Computed properties of Ba3CaCo2O8 (P-3m1)

The starting structure is a calculated one from the Alexandria database (agm004669130).

r2SCAN: meta-GGA DFT (VASP), gave the structure
HSE06: hybrid DFT (VASP), at the r2SCAN geometry
PBEsol: plane-wave DFT (VASP), relaxed for itself

Computing times, on virtual CPUs of a shared Intel Xeon server
Method | k-points | One run
r2SCAN (VASP) | 6×6×4 | not given
r2SCAN (GPAW) | 6×6×4 | 17 min on 8 CPUs
PBEsol (VASP) | 6×6×4 | not given
MS-B86bl (VASP) | 6×6×4 | not given
HSE06 (VASP) | 6×6×4 | not given
One run is the wall time to compute the 14-atom cell from scratch, at fixed geometry with those k-points, plus any analysis of its bands, orbitals and charges, which differs between methods. HSE06 (VASP) takes its exact exchange from every second k-point along each axis.

A machine-learned potential finds that this structure, once disturbed, distorts and gains at least 10 meV per atom. Bulk Ba3CaCo2O8 was computed with parallel spins. At its relaxed geometry under PBEsol, one antiparallel start ends about 35 meV per magnetic atom lower, so the moment, gap and stability given are not the ground state's.

Method | Band gap (eV) | Formation energy (eV/atom) | Spin moment per atom (μB) | Volume per atom (Å³)
r2SCAN | 1.05 | −2.334 | 0.71 | 16.24
HSE06 | 2.81 | n/a | 0.71 | n/a
PBEsol | 0.21 | −2.081 | 0.71 | 15.85

In r2SCAN the valence edge is mainly O p and Co d; the conduction edge is mainly Co d. PBEsol+DMFT in the program w2dynamics has no result, as it moved more charge than its fixed density allows.

At 0 K, the machine-learned potential MACE-MPA-0 finds it unstable, with imaginary vibration at the zone centre (down to 99i cm⁻¹).

data_Ba3CaCo2O8
_symmetry_space_group_name_H-M 'P-3m1'
_symmetry_Int_Tables_number 164
_cell_length_a 5.908
_cell_length_b 5.908
_cell_length_c 7.524
_cell_angle_alpha 90
_cell_angle_beta 90
_cell_angle_gamma 120
loop_
_atom_site_label
_atom_site_fract_x
_atom_site_fract_y
_atom_site_fract_z
O1 0.3333 0.6667 0.019
O2 0.3437 0.1719 0.3076
Ca1 0 0 0.5
Co1 0.6667 0.3333 0.2127
Ba1 0 0 0
Ba2 0.3333 0.6667 0.3451